Relaxed structures: YSc4InN6

One point defect at a time was put into YSc4InN6: N vacancy (site 1 of 6); N vacancy (site 6 of 6); In-on-Sc antisite (site 4 of 4). The perfect cell has 36 atoms. Its lattice was held, and the atoms relaxed.

YSc4InN6 (P3m1), relaxed in r2SCAN+D3(BJ)-ATM:
{"group": "P3m1", "cell": {"a": 3.25, "c": 15.784}, "sites": [["In", "1b", "1/3", "2/3", 0.1603], ["N", "1a", 0, 0, 0.2452], ["N", "1a", 0, 0, 0.7511], ["N", "1b", "1/3", "2/3", 0.4259], ["N", "1b", "1/3", "2/3", 0.9136], ["N", "1c", "2/3", "1/3", 0.0735], ["N", "1c", "2/3", "1/3", 0.5885], ["Sc", "1a", 0, 0, 0.5081], ["Sc", "1a", 0, 0, 0.9958], ["Sc", "1b", "1/3", "2/3", 0.6705], ["Sc", "1c", "2/3", "1/3", 0.833], ["Y", "1c", "2/3", "1/3", 0.3346]]}

A neutral N vacancy (site 1 of 6) in YSc4InN6 (P3m1), 36-atom cell, relaxed in r2SCAN:
{"group": "P31m", "cell": {"a": 5.642, "c": 15.825}, "sites": [["In", "1a", 0, 0, 0.8391], ["In", "2b", "1/3", "2/3", 0.8367], ["N", "1a", 0, 0, 0.5744], ["N", "2b", "1/3", "2/3", 0.0853], ["N", "2b", "1/3", "2/3", 0.5746], ["N", "3c", 0, 0.3327, 0.2469], ["N", "3c", 0, 0.3332, 0.7562], ["N", "3c", 0, 0.6662, 0.4109], ["N", "3c", 0, 0.6695, 0.928], ["Sc", "1a", 0, 0, 0.3298], ["Sc", "2b", "1/3", "2/3", 0.3329], ["Sc", "3c", 0, 0.3329, 0.4919], ["Sc", "3c", 0, 0.3515, 0.0015], ["Sc", "3c", 0, 0.6499, 0.1715], ["Y", "3c", 0, 0.6669, 0.6634]]}

A neutral N vacancy (site 1 of 6) in YSc4InN6 (P3m1), 36-atom cell, relaxed in PBEsol:
{"group": "P31m", "cell": {"a": 5.61, "c": 15.71}, "sites": [["In", "1a", 0, 0, 0.8391], ["In", "2b", "1/3", "2/3", 0.8368], ["N", "1a", 0, 0, 0.574], ["N", "2b", "1/3", "2/3", 0.0855], ["N", "2b", "1/3", "2/3", 0.5742], ["N", "3c", 0, 0.3329, 0.2469], ["N", "3c", 0, 0.3332, 0.7556], ["N", "3c", 0, 0.6663, 0.4108], ["N", "3c", 0, 0.6699, 0.929], ["Sc", "1a", 0, 0, 0.3299], ["Sc", "2b", "1/3", "2/3", 0.3328], ["Sc", "3c", 0, 0.3329, 0.4917], ["Sc", "3c", 0, 0.352, 0.0017], ["Sc", "3c", 0, 0.6494, 0.1717], ["Y", "3c", 0, 0.6668, 0.6632]]}

A neutral N vacancy (site 1 of 6) in YSc4InN6 (P3m1), 36-atom cell, relaxed in r2SCAN+D3(BJ)-ATM:
{"group": "P31m", "cell": {"a": 5.628, "c": 15.784}, "sites": [["In", "1a", 0, 0, 0.8391], ["In", "2b", "1/3", "2/3", 0.8369], ["N", "1a", 0, 0, 0.5742], ["N", "2b", "1/3", "2/3", 0.0853], ["N", "2b", "1/3", "2/3", 0.5745], ["N", "3c", 0, 0.3326, 0.2468], ["N", "3c", 0, 0.3332, 0.7562], ["N", "3c", 0, 0.6662, 0.4108], ["N", "3c", 0, 0.6695, 0.9281], ["Sc", "1a", 0, 0, 0.3298], ["Sc", "2b", "1/3", "2/3", 0.3328], ["Sc", "3c", 0, 0.3329, 0.4918], ["Sc", "3c", 0, 0.3511, 0.0016], ["Sc", "3c", 0, 0.6504, 0.1714], ["Y", "3c", 0, 0.6668, 0.6634]]}

A neutral N vacancy (site 6 of 6) in YSc4InN6 (P3m1), 36-atom cell, relaxed in r2SCAN:
{"group": "P31m", "cell": {"a": 5.642, "c": 15.825}, "sites": [["In", "3c", 0, 0.3282, 0.8385], ["N", "1a", 0, 0, 0.4105], ["N", "2b", "1/3", "2/3", 0.4109], ["N", "2b", "1/3", "2/3", 0.9274], ["N", "3c", 0, 0.3306, 0.0831], ["N", "3c", 0, 0.333, 0.5742], ["N", "3c", 0, 0.6641, 0.7556], ["N", "3c", 0, 0.6657, 0.247], ["Sc", "1a", 0, 0, 0.167], ["Sc", "2b", "1/3", "2/3", 0.1713], ["Sc", "3c", 0, 0.3324, 0.3306], ["Sc", "3c", 0, 0.6453, 0.0084], ["Sc", "3c", 0, 0.6662, 0.4912], ["Y", "1a", 0, 0, 0.6627], ["Y", "2b", "1/3", "2/3", 0.6637]]}

A neutral N vacancy (site 6 of 6) in YSc4InN6 (P3m1), 36-atom cell, relaxed in PBEsol:
{"group": "P31m", "cell": {"a": 5.61, "c": 15.71}, "sites": [["In", "3c", 0, 0.3274, 0.8387], ["N", "1a", 0, 0, 0.4103], ["N", "2b", "1/3", "2/3", 0.4107], ["N", "2b", "1/3", "2/3", 0.9283], ["N", "3c", 0, 0.3306, 0.0834], ["N", "3c", 0, 0.333, 0.5738], ["N", "3c", 0, 0.6641, 0.755], ["N", "3c", 0, 0.6657, 0.2471], ["Sc", "1a", 0, 0, 0.1672], ["Sc", "2b", "1/3", "2/3", 0.1714], ["Sc", "3c", 0, 0.3325, 0.3305], ["Sc", "3c", 0, 0.6458, 0.0086], ["Sc", "3c", 0, 0.6662, 0.491], ["Y", "1a", 0, 0, 0.6624], ["Y", "2b", "1/3", "2/3", 0.6635]]}

A neutral N vacancy (site 6 of 6) in YSc4InN6 (P3m1), 36-atom cell, relaxed in r2SCAN+D3(BJ)-ATM:
{"group": "P31m", "cell": {"a": 5.628, "c": 15.784}, "sites": [["In", "3c", 0, 0.3279, 0.8387], ["N", "1a", 0, 0, 0.4105], ["N", "2b", "1/3", "2/3", 0.4108], ["N", "2b", "1/3", "2/3", 0.9274], ["N", "3c", 0, 0.3306, 0.0831], ["N", "3c", 0, 0.333, 0.5741], ["N", "3c", 0, 0.6642, 0.7557], ["N", "3c", 0, 0.6657, 0.247], ["Sc", "1a", 0, 0, 0.167], ["Sc", "2b", "1/3", "2/3", 0.1712], ["Sc", "3c", 0, 0.3325, 0.3305], ["Sc", "3c", 0, 0.6459, 0.0083], ["Sc", "3c", 0, 0.6662, 0.4911], ["Y", "1a", 0, 0, 0.6627], ["Y", "2b", "1/3", "2/3", 0.6637]]}

A neutral In-on-Sc antisite (site 4 of 4) in YSc4InN6 (P3m1), 36-atom cell, relaxed in r2SCAN:
{"group": "P31m", "cell": {"a": 5.642, "c": 15.825}, "sites": [["In", "1a", 0, 0, 0.4932], ["In", "3c", 0, 0.6665, 0.8401], ["N", "1a", 0, 0, 0.2493], ["N", "1a", 0, 0, 0.7547], ["N", "2b", "1/3", "2/3", 0.2477], ["N", "2b", "1/3", "2/3", 0.7553], ["N", "3c", 0, 0.3332, 0.9264], ["N", "3c", 0, 0.3437, 0.4094], ["N", "3c", 0, 0.6558, 0.576], ["N", "3c", 0, 0.6669, 0.086], ["Sc", "1a", 0, 0, 0.0044], ["Sc", "2b", "1/3", "2/3", 0.0042], ["Sc", "2b", "1/3", "2/3", 0.492], ["Sc", "3c", 0, 0.334, 0.1668], ["Sc", "3c", 0, 0.6664, 0.3291], ["Y", "3c", 0, 0.3335, 0.6662]]}

A neutral In-on-Sc antisite (site 4 of 4) in YSc4InN6 (P3m1), 36-atom cell, relaxed in PBEsol:
{"group": "P31m", "cell": {"a": 5.61, "c": 15.71}, "sites": [["In", "1a", 0, 0, 0.4931], ["In", "3c", 0, 0.6665, 0.8401], ["N", "1a", 0, 0, 0.2494], ["N", "1a", 0, 0, 0.7542], ["N", "2b", "1/3", "2/3", 0.2476], ["N", "2b", "1/3", "2/3", 0.7548], ["N", "3c", 0, 0.3332, 0.9272], ["N", "3c", 0, 0.3452, 0.409], ["N", "3c", 0, 0.6542, 0.576], ["N", "3c", 0, 0.6669, 0.0863], ["Sc", "1a", 0, 0, 0.0047], ["Sc", "2b", "1/3", "2/3", 0.0044], ["Sc", "2b", "1/3", "2/3", 0.4917], ["Sc", "3c", 0, 0.3341, 0.1669], ["Sc", "3c", 0, 0.6665, 0.329], ["Y", "3c", 0, 0.3334, 0.666]]}

A neutral In-on-Sc antisite (site 4 of 4) in YSc4InN6 (P3m1), 36-atom cell, relaxed in r2SCAN+D3(BJ)-ATM:
{"group": "P31m", "cell": {"a": 5.628, "c": 15.784}, "sites": [["In", "1a", 0, 0, 0.4931], ["In", "3c", 0, 0.6665, 0.8401], ["N", "1a", 0, 0, 0.2493], ["N", "1a", 0, 0, 0.7548], ["N", "2b", "1/3", "2/3", 0.2477], ["N", "2b", "1/3", "2/3", 0.7553], ["N", "3c", 0, 0.3332, 0.9265], ["N", "3c", 0, 0.3436, 0.4094], ["N", "3c", 0, 0.6558, 0.5759], ["N", "3c", 0, 0.6669, 0.0861], ["Sc", "1a", 0, 0, 0.0044], ["Sc", "2b", "1/3", "2/3", 0.0042], ["Sc", "2b", "1/3", "2/3", 0.4919], ["Sc", "3c", 0, 0.334, 0.1668], ["Sc", "3c", 0, 0.6664, 0.3291], ["Y", "3c", 0, 0.3334, 0.6662]]}
